Re3Ir5 (Pmm2)

Re3Ir5 was built from Re3Ru5 (Pmm2; itself made from Ru by substitution) by replacing Ru by Ir.

We optimised the atoms and lattice with plane-wave PBEsol in VASP, keeping the symmetry. For comparison we relaxed it with the machine-learned potential MACE-MPA-0.

Computing times, on virtual CPUs of a shared server
Method | k-points | One run
PBEsol (VASP) | 13×8×4 | not given
r2SCAN (Quantum ESPRESSO) | 13×8×4 | 5.6 min on 12 CPUs
MACE-MPA-0 | n/a | under 1 s on 1 CPU
One run is the wall time to compute the 8-atom cell from scratch, at fixed geometry with those k-points, plus any analysis of its bands, orbitals and charges, which differs between methods.

The density of states is a broadened average over interpolated bands, and can be 20% or more from the value at the Fermi level itself.

Formation energy (eV/atom): PBEsol gives −0.145, MACE-MPA-0 gives −0.136
Volume per atom (Å³): PBEsol gives 14.20, MACE-MPA-0 gives 14.57
Bulk modulus (GPa): MACE-MPA-0 gives 394
Density of states at E_F (states/eV per atom): PBEsol gives 0.71

It has no band gap in PBEsol, and the states at the Fermi level are mainly Ir d and Re d.

At 0 K, MACE-MPA-0 finds no imaginary vibration in a supercell of 64 atoms.

The crystal is orthorhombic (Pmm2). Its primitive cell in POSCAR format:
Re3Ir5
1.0
2.7344 0 0
0 4.3561 0
0 0 9.535
Ir Re
5 3
Direct
0 0.5 0.8313
0.5 0 0.9152
0.5 0 0.4181
0.5 0.5 0.0851
0 0 0.167
0.5 0.5 0.584
0 0 0.6686
0 0.5 0.3307